Computed properties of ZnPdAg3 (Cm)

ZnPdAg3 was derived from Au2Ag3 (C2/m) by replacing 50% of the Au by Zn in an ordered pattern, then rearranging the Zn and Au atoms into a pattern of space group Cm, then replacing Au by Pd.

Structure relaxed by r2SCAN in a DFT program. Relaxed separately: PBEsol and the machine-learned potential PET-MAD-S 1.6.

Computing times, on virtual CPUs of a shared Intel Xeon server
Method | k-points | One run
r2SCAN | 6×6×6 | 2.9 min on 8 CPUs
PBEsol | 6×6×6 | 3.4 min on 4 CPUs
HSE06 | 6×6×6 | 4.3 min on 16 CPUs
HSEsol | 6×6×6 | 3.7 min on 16 CPUs
PET-MAD-S 1.6 | n/a | under 1 s on 1 CPU
One run is the wall time to compute the 15-atom cell from scratch, at fixed geometry with those k-points, plus any analysis of its bands, orbitals and charges, which differs between methods.

The density of states is a broadened average over interpolated bands, and can be 20% or more from the value at the Fermi level itself.

Property | Method and value
Formation energy (eV/atom) | r2SCAN gives −0.099, PBEsol gives −0.102, PET-MAD-S 1.6 gives −0.103
Volume per atom (Å³) | r2SCAN gives 16.08, PBEsol gives 15.60, PET-MAD-S 1.6 gives 16.17
Bulk modulus (GPa) | PET-MAD-S 1.6 gives 100
Density of states within 0.4 eV of E_F (states/eV per atom) | r2SCAN gives 0.29, PBEsol gives 0.31

It has no band gap in r2SCAN. It has none in HSE06 or HSEsol either.

At 0 K, PET-MAD-S 1.6 finds no imaginary vibration in a supercell of 60 atoms.

{"space_group": "Cm (No. 8)", "abc_angstrom": [8.724, 12.471, 6.087], "angles": [90, 133.26, 90], "sites": [["Ag", "4b", 0.158, 0.1651, 0.9924], ["Ag", "2a", 0.6677, 0, 0.9961], ["Ag", "4b", 0.373, 0.1672, 0.6053], ["Ag", "2a", 0.8635, 0, 0.6173], ["Ag", "4b", 0.4568, 0.3369, 0.3773], ["Ag", "2a", 0.4567, 0, 0.3856], ["Zn", "4b", 0.2629, 0.3243, 0.7849], ["Pd", "2a", 0.2583, 0, 0.7791], ["Pd", "4b", 0.0644, 0.3326, 0.2086], ["Zn", "2a", 0.0747, 0, 0.2197]]}